Magnetic moments of DyMn2Ge (Pnma)

The starting structure is that of PrPd2Si (Pnma), with Pr replaced by Dy, Pd replaced by Mn, and Si replaced by Ge.

Method
VASP relaxed the atoms and the lattice in PBE, with PBE PAW potentials (Mn_pv, Ge_d, Dy_3), a 520 eV cutoff, Gaussian smearing of 0.1 eV and 4×4×5 k-points along the computed cell's own vectors. The spins are collinear and spin–orbit coupling is left out, so no moment has an orbital part. An atom's moment is the part within a sphere round it, so the atoms' moments needn't add up to the cell's. In a test, such moments on V to Ni lay typically 0.2 to 0.4 μB from measured ordered moments. In a test, a search of spin orders like the one below ended with antiparallel spins for three in four known antiferromagnets, and with parallel ones for seven in eight ferromagnets.

Computing times, on virtual CPUs of a shared Intel Xeon server
Method | k-points | Work | Runs | Total CPU time
PBE (VASP) | 4×4×5 | 1 cell of 16 atoms, relaxed | 5 | 3.7 h
A total includes any relaxation, mostly from another method's geometry, and further runs for band edges, spin states, other properties or references, whose cells and meshes can differ.

The 4f electrons of Dy are frozen in the core, as in Dy³⁺, so no computed moment includes theirs. By Hund's rules the free ion has 10 μB, from spin and orbit together, and a crystal's field can lower that. The PBE formation energy is against the pure elements, each relaxed by the same method, and has no fitted corrections. In a test on known compounds, such values lay typically 0.05 eV per atom from measured enthalpies, and over 0.18 in one case of ten. It doesn't show whether the crystal is stable against other compounds.

Results
Net spin moment of the 16-atom cell, without the 4f electrons of Dy: PBE gives 22.20 μB
Formation energy: PBE gives −0.178 eV/atom
Volume: PBE gives 17.59 Å³ per atom

In PBE the state given has parallel spins, and no gap or one of under 0.1 eV. Its spins started with sizes of 4 μB on Mn. The crystal was first relaxed from a start with parallel spins, and two other patterns of signs were then tried at that geometry. The first state is the one given. The nearest other had antiparallel spins that cancel, and lay 3 meV per atom of Mn above it. So small a difference leaves the true order open. The relaxation kept the symmetry of the atoms and their starting spins. Any distortions of under 0.02 Å were then averaged out.

Structure
The crystal is orthorhombic, Pnma (No. 62), with a = 7.387 Å, b = 6.938 Å, c = 5.490 Å. These and the sites are of the conventional cell, and the computed one has 16 atoms.

Element | Site | Position | Spin moment in PBE, without the 4f electrons of Dy (μB)
Mn | 8d | 0.1774, 0.0592, 0.1055 | 2.86
Ge | 4c | 0.3855, 1/4, 0.3717 | −0.10
Dy | 4c | 0.0286, 1/4, 0.6259 | −0.20